Relaxed structures: Sc2InAlO6

In Sc2InAlO6, one Al atom in 4 was replaced by Si, Cd or Pb. All runs used one cell of 40 atoms, in which the atoms and the lattice relaxed.

Si substituting for Al in Sc2InAlO6 (R3), 1 in 4, spin-polarized, relaxed in r2SCAN:
{"group": "R3", "cell": {"a": 10.497, "c": 14.018}, "sites": [["Al", "9b", 0.0012, 0.5007, 0.8489], ["In", "3a", 0, 0, 0.3598], ["In", "9b", 0.003, 0.5025, 0.3649], ["O", "9b", 0.0006, 0.1825, 0.5805], ["O", "9b", 0.0007, 0.6817, 0.5805], ["O", "9b", 0.0126, 0.166, 0.2465], ["O", "9b", 0.0285, 0.838, 0.0879], ["O", "9b", 0.0285, 0.3383, 0.0879], ["O", "9b", 0.1389, 0.1315, 0.7571], ["O", "9b", 0.1517, 0.0066, 0.9067], ["O", "9b", 0.162, 0.6893, 0.0881], ["Sc", "3a", 0, 0, 0.1472], ["Sc", "3a", 0, 0, 0.636], ["Sc", "9b", 0.0014, 0.5012, 0.6395], ["Sc", "9b", 0.0019, 0.5007, 0.1488], ["Si", "3a", 0, 0, 0.845]]}

Si substituting for Al in Sc2InAlO6 (R3), 1 in 4, spin-polarized, relaxed in PBEsol:
{"group": "R3", "cell": {"a": 10.481, "c": 13.991}, "sites": [["Al", "9b", 0.0012, 0.5008, 0.8489], ["In", "3a", 0, 0, 0.3607], ["In", "9b", 0.0029, 0.5025, 0.3656], ["O", "9b", 0.0011, 0.1821, 0.5805], ["O", "9b", 0.0014, 0.6814, 0.5805], ["O", "9b", 0.0115, 0.1656, 0.2463], ["O", "9b", 0.0292, 0.8393, 0.0877], ["O", "9b", 0.0294, 0.3396, 0.0876], ["O", "9b", 0.1395, 0.1308, 0.7568], ["O", "9b", 0.1523, 0.0062, 0.9067], ["O", "9b", 0.1605, 0.6888, 0.0878], ["Sc", "3a", 0, 0, 0.1477], ["Sc", "3a", 0, 0, 0.6359], ["Sc", "9b", 0.0015, 0.5012, 0.6393], ["Sc", "9b", 0.002, 0.5006, 0.1492], ["Si", "3a", 0, 0, 0.8448]]}

Cd substituting for Al in Sc2InAlO6 (R3), 1 in 4, spin-polarized, relaxed in r2SCAN:
{"group": "R3", "cell": {"a": 10.572, "c": 14.188}, "sites": [["Al", "9b", 0.0009, 0.5008, 0.8497], ["Cd", "3a", 0, 0, 0.8581], ["In", "3a", 0, 0, 0.3586], ["In", "9b", 0.0008, 0.4987, 0.3606], ["O", "9b", 0.0012, 0.6791, 0.5777], ["O", "9b", 0.0173, 0.1654, 0.2477], ["O", "9b", 0.0258, 0.8363, 0.087], ["O", "9b", 0.027, 0.3355, 0.0905], ["O", "9b", 0.1554, 0.4712, 0.5858], ["O", "9b", 0.1575, 0.4877, 0.2446], ["O", "9b", 0.1578, 0.1451, 0.7441], ["O", "9b", 0.1672, 0.6916, 0.0885], ["Sc", "3a", 0, 0, 0.1469], ["Sc", "3a", 0, 0, 0.638], ["Sc", "9b", 0.0066, 0.5021, 0.1475], ["Sc", "9b", 0.169, 0.8282, 0.9758]]}

Cd substituting for Al in Sc2InAlO6 (R3), 1 in 4, spin-polarized, relaxed in PBEsol:
{"group": "R3", "cell": {"a": 10.554, "c": 14.149}, "sites": [["Al", "9b", 0.0009, 0.5008, 0.8497], ["Cd", "3a", 0, 0, 0.8587], ["In", "3a", 0, 0, 0.3593], ["In", "9b", 0.0009, 0.4988, 0.3613], ["O", "9b", 0.0017, 0.6787, 0.5776], ["O", "9b", 0.0162, 0.1648, 0.2476], ["O", "9b", 0.0266, 0.8374, 0.0869], ["O", "9b", 0.0276, 0.3365, 0.0902], ["O", "9b", 0.1547, 0.4709, 0.5856], ["O", "9b", 0.1578, 0.1441, 0.744], ["O", "9b", 0.1578, 0.4885, 0.2445], ["O", "9b", 0.166, 0.6913, 0.0884], ["Sc", "3a", 0, 0, 0.1472], ["Sc", "3a", 0, 0, 0.6381], ["Sc", "9b", 0.0061, 0.502, 0.1478], ["Sc", "9b", 0.1689, 0.8281, 0.9756]]}

Pb substituting for Al in Sc2InAlO6 (R3), 1 in 4, spin-polarized, relaxed in r2SCAN:
{"group": "R3", "cell": {"a": 10.627, "c": 14.183}, "sites": [["Al", "9b", 0.0005, 0.5005, 0.8502], ["In", "3a", 0, 0, 0.3575], ["In", "9b", 0.004, 0.4997, 0.3618], ["O", "9b", 0.0016, 0.6788, 0.5765], ["O", "9b", 0.0188, 0.1651, 0.2471], ["O", "9b", 0.0248, 0.8365, 0.0844], ["O", "9b", 0.0284, 0.3356, 0.0907], ["O", "9b", 0.1443, 0.4604, 0.5851], ["O", "9b", 0.1588, 0.1447, 0.7464], ["O", "9b", 0.1608, 0.4895, 0.2446], ["O", "9b", 0.1687, 0.6924, 0.0877], ["Pb", "3a", 0, 0, 0.8664], ["Sc", "3a", 0, 0, 0.1456], ["Sc", "3a", 0, 0, 0.6385], ["Sc", "9b", 0.0114, 0.5043, 0.1468], ["Sc", "9b", 0.1695, 0.8254, 0.9762]]}

Pb substituting for Al in Sc2InAlO6 (R3), 1 in 4, spin-polarized, relaxed in PBEsol:
{"group": "R3", "cell": {"a": 10.606, "c": 14.16}, "sites": [["Al", "9b", 0.0008, 0.5009, 0.8501], ["In", "3a", 0, 0, 0.3582], ["In", "9b", 0.0039, 0.5001, 0.3623], ["O", "9b", 0.0025, 0.6782, 0.5764], ["O", "9b", 0.0177, 0.1645, 0.2472], ["O", "9b", 0.0257, 0.8374, 0.0849], ["O", "9b", 0.0285, 0.3362, 0.0905], ["O", "9b", 0.144, 0.4602, 0.5853], ["O", "9b", 0.1597, 0.1437, 0.7456], ["O", "9b", 0.1612, 0.4902, 0.2441], ["O", "9b", 0.1676, 0.6923, 0.0877], ["Pb", "3a", 0, 0, 0.8657], ["Sc", "3a", 0, 0, 0.1461], ["Sc", "3a", 0, 0, 0.638], ["Sc", "9b", 0.0114, 0.5042, 0.1471], ["Sc", "9b", 0.1696, 0.8255, 0.9762]]}
